Relaxed structures: FeMoO4

In FeMoO4, one O atom in 16 was replaced by N, S or As. All runs used one cell of 24 atoms, in which the atoms and the lattice relaxed.

FeMoO4 (F-43m), spin-polarized, relaxed in PBEsol:
{"group": "F-43m", "cell": {"a": 8.436}, "sites": [["Fe", "4a", 0, 0, 0], ["Mo", "4d", 0.25, 0.25, 0.75], ["O", "16e", 0.1283, 0.1283, 0.8717]]}

N substituting for O in FeMoO4 (F-43m), 1 in 16, spin-polarized, relaxed in PBEsol:
{"group": "R3m", "cell": {"a": 11.946, "c": 14.551}, "sites": [["Fe", "3a", 0, 0, 0.9927], ["Fe", "9b", 0.0011, 0.5006, 0.002], ["Mo", "3a", 0, 0, 0.7476], ["Mo", "9b", 0.0028, 0.5014, 0.7507], ["N", "3a", 0, 0, 0.8675], ["O", "9b", 0.0068, 0.5034, 0.8727], ["O", "9b", 0.0849, 0.1698, 0.0417], ["O", "9b", 0.166, 0.083, 0.708], ["O", "18c", 0.0862, 0.414, 0.0445]]}

N substituting for O in FeMoO4 (F-43m), 1 in 16, spin-polarized, relaxed in r2SCAN:
{"group": "R3m", "cell": {"a": 12.019, "c": 14.58}, "sites": [["Fe", "3a", 0, 0, 0.9927], ["Fe", "9b", 0.0013, 0.5007, 0.0031], ["Mo", "3a", 0, 0, 0.7466], ["Mo", "9b", 0.0031, 0.5016, 0.7509], ["N", "3a", 0, 0, 0.8654], ["O", "9b", 0.0067, 0.5034, 0.8725], ["O", "9b", 0.0852, 0.1704, 0.0423], ["O", "9b", 0.1648, 0.0824, 0.7065], ["O", "18c", 0.0873, 0.414, 0.0449]]}

N substituting for O in FeMoO4 (F-43m), 1 in 16, spin-polarized, relaxed in HSE06:
{"group": "R3m", "cell": {"a": 12.148, "c": 14.573}, "sites": [["Fe", "3a", 0, 0, 0.9943], ["Fe", "9b", 0.1672, 0.3344, 0.3388], ["Mo", "3a", 0, 0, 0.749], ["Mo", "9b", 0.0048, 0.5024, 0.7495], ["N", "3a", 0, 0, 0.8694], ["O", "9b", 0.0049, 0.5024, 0.8688], ["O", "9b", 0.0843, 0.1685, 0.0425], ["O", "9b", 0.1588, 0.0794, 0.7078], ["O", "18c", 0.0891, 0.4103, 0.0442]]}

N substituting for O in FeMoO4 (F-43m), 1 in 16, spin-polarized, relaxed in HISS:
{"group": "R3m", "cell": {"a": 12.134, "c": 14.53}, "sites": [["Fe", "3a", 0, 0, 0.9945], ["Fe", "9b", 0.1674, 0.3347, 0.3392], ["Mo", "3a", 0, 0, 0.7497], ["Mo", "9b", 0.0054, 0.5027, 0.7493], ["N", "3a", 0, 0, 0.8693], ["O", "9b", 0.0054, 0.5027, 0.868], ["O", "9b", 0.0842, 0.1684, 0.0426], ["O", "9b", 0.1581, 0.0791, 0.7086], ["O", "18c", 0.0891, 0.409, 0.0439]]}

S substituting for O in FeMoO4 (F-43m), 1 in 16, spin-polarized, relaxed in PBEsol:
24
Lattice="0.0632 0.0032 8.2185 -5.948 -5.9334 -0.0446 5.9499 -5.9353 0.0401" pbc="T T T"
Fe 0.243 -5.935 0.183
O 1.939 -5.941 0.989
O 4.814 -5.93 1.423
O -1.017 -5.932 1.582
Mo -2.756 -5.926 1.948
Mo 3.222 -5.933 2.22
O -3.197 -7.388 2.863
O -3.182 -4.475 2.887
O 3.068 -7.389 3.231
O 3.058 -4.475 3.225
Fe 2.824 -2.853 4.138
Fe 2.831 -9.007 4.151
O 1.25 -8.933 5.156
O -1.628 -8.537 5.199
O -1.627 -3.313 5.222
O 1.251 -2.925 5.156
Mo -0.182 -8.803 6.202
Mo -0.173 -3.051 6.213
O -0.383 -10.312 7.115
O -0.363 -1.542 7.129
O 0.04 -7.445 7.331
O 0.054 -4.409 7.341
Fe 6 -5.922 8.143
S -3.672 -5.896 8.164

S substituting for O in FeMoO4 (F-43m), 1 in 16, spin-polarized, relaxed in r2SCAN:
24
Lattice="0.0358 0.0025 8.0784 -5.9557 -5.9958 -0.0234 5.9515 -5.9915 0.0201" pbc="T T T"
Fe 0.277 -5.998 0.21
O 2.006 -5.996 1.01
O 4.874 -5.979 1.474
O -1.019 -6.002 1.633
Mo -2.779 -5.989 1.83
Mo 3.281 -5.986 2.24
O -3.301 -7.442 2.713
O -3.281 -4.532 2.719
O 3.109 -7.441 3.244
O 3.091 -4.529 3.236
Fe 2.77 -9.146 4.034
Fe 2.759 -2.825 4.032
O 1.151 -9.124 5.027
O 1.152 -2.849 5.042
O -1.682 -8.58 5.139
O -1.681 -3.391 5.163
Mo -0.233 -8.898 6.112
Mo -0.229 -3.078 6.131
O -0.46 -10.365 7.076
O -0.451 -1.613 7.1
O 0.076 -7.521 7.184
O 0.08 -4.458 7.197
S -3.57 -5.977 7.818
Fe -5.854 -5.984 7.951

S substituting for O in FeMoO4 (F-43m), 1 in 16, spin-polarized, relaxed in HSE06:
24
Lattice="0.0768 0.0137 8.1788 -6.118 -6.0805 -0.0604 6.1226 -6.085 0.0409" pbc="T T T"
Fe 0.277 -6.105 0.147
O 1.95 -6.101 1.143
O 4.807 -6.053 1.425
O -1.13 -6.092 1.562
Mo -2.841 -6.066 1.877
Mo 3.282 -6.076 2.283
O -3.311 -7.493 2.767
O -3.257 -4.652 2.814
O 3.207 -7.505 3.289
O 3.16 -4.644 3.282
Fe 2.941 -9.253 4.142
Fe 2.913 -2.89 4.121
O 1.239 -9.274 5.1
O -1.575 -8.796 5.134
O 1.24 -2.857 5.125
O -1.576 -3.325 5.209
Mo -0.156 -9.034 6.13
Mo -0.136 -3.109 6.18
O -0.382 -10.454 7.131
O 0.096 -7.628 7.143
O 0.129 -4.531 7.164
O -0.335 -1.703 7.209
Fe 6.144 -6.064 8.098
S -3.729 -5.993 8.054

S substituting for O in FeMoO4 (F-43m), 1 in 16, spin-polarized, relaxed in HISS:
24
Lattice="0.0774 0.0236 8.1665 -6.1295 -6.0737 -0.0678 6.1484 -6.0924 0.0339" pbc="T T T"
Fe 0.272 -6.114 0.142
O 1.943 -6.1 1.157
O 4.786 -6.06 1.39
O -1.147 -6.084 1.556
Mo -2.844 -6.054 1.878
Mo 3.285 -6.076 2.268
O -3.31 -7.476 2.754
O -3.246 -4.658 2.825
O 3.222 -7.491 3.274
O 3.184 -4.651 3.259
Fe 2.97 -9.246 4.138
Fe 2.938 -2.894 4.114
O 1.254 -9.25 5.089
O -1.546 -8.797 5.108
O 1.254 -2.883 5.116
O -1.551 -3.303 5.193
Mo -0.14 -9.026 6.105
Mo -0.12 -3.108 6.16
O -0.362 -10.442 7.092
O 0.094 -7.631 7.119
O 0.12 -4.52 7.143
O -0.298 -1.704 7.177
Fe 6.156 -6.068 8.077
S -3.74 -5.949 8.061

As substituting for O in FeMoO4 (F-43m), 1 in 16, spin-polarized, relaxed in PBEsol:
{"group": "R3m", "cell": {"a": 11.928, "c": 15.259}, "sites": [["As", "3a", 0, 0, 0.1269], ["Fe", "3a", 0, 0, 0.9792], ["Fe", "9b", 0.1698, 0.3396, 0.3372], ["Mo", "3a", 0, 0, 0.2767], ["Mo", "9b", 0.0046, 0.5023, 0.2446], ["O", "9b", 0.0007, 0.5004, 0.1279], ["O", "9b", 0.0831, 0.1663, 0.3107], ["O", "9b", 0.1743, 0.0872, 0.9457], ["O", "18c", 0.0035, 0.249, 0.6199]]}

As substituting for O in FeMoO4 (F-43m), 1 in 16, spin-polarized, relaxed in r2SCAN:
{"group": "R3m", "cell": {"a": 11.965, "c": 15.406}, "sites": [["As", "3a", 0, 0, 0.1295], ["Fe", "3a", 0, 0, 0.9824], ["Fe", "9b", 0.1701, 0.3402, 0.3371], ["Mo", "3a", 0, 0, 0.278], ["Mo", "9b", 0.0035, 0.5018, 0.2437], ["O", "9b", 0.0827, 0.1654, 0.3119], ["O", "9b", 0.1682, 0.3364, 0.4617], ["O", "9b", 0.1743, 0.0872, 0.9454], ["O", "18c", 0.0048, 0.2508, 0.6184]]}

As substituting for O in FeMoO4 (F-43m), 1 in 16, spin-polarized, relaxed in HSE06:
{"group": "R3m", "cell": {"a": 12.101, "c": 15.398}, "sites": [["As", "3a", 0, 0, 0.1291], ["Fe", "3a", 0, 0, 0.9845], ["Fe", "9b", 0.1715, 0.343, 0.3339], ["Mo", "3a", 0, 0, 0.2811], ["Mo", "9b", 0.0004, 0.5002, 0.2439], ["O", "9b", 0.0032, 0.5016, 0.1308], ["O", "9b", 0.0802, 0.1604, 0.3134], ["O", "9b", 0.1728, 0.0864, 0.9415], ["O", "18c", 0.0104, 0.2575, 0.6191]]}

As substituting for O in FeMoO4 (F-43m), 1 in 16, spin-polarized, relaxed in HISS:
{"group": "R3m", "cell": {"a": 12.081, "c": 15.384}, "sites": [["As", "3a", 0, 0, 0.1298], ["Fe", "3a", 0, 0, 0.9861], ["Fe", "9b", 0.1721, 0.3442, 0.3334], ["Mo", "3a", 0, 0, 0.2819], ["Mo", "9b", 0.1671, 0.3341, 0.5769], ["O", "9b", 0.002, 0.501, 0.1312], ["O", "9b", 0.0795, 0.1591, 0.3144], ["O", "9b", 0.1725, 0.0863, 0.9414], ["O", "18c", 0.0117, 0.2587, 0.6184]]}
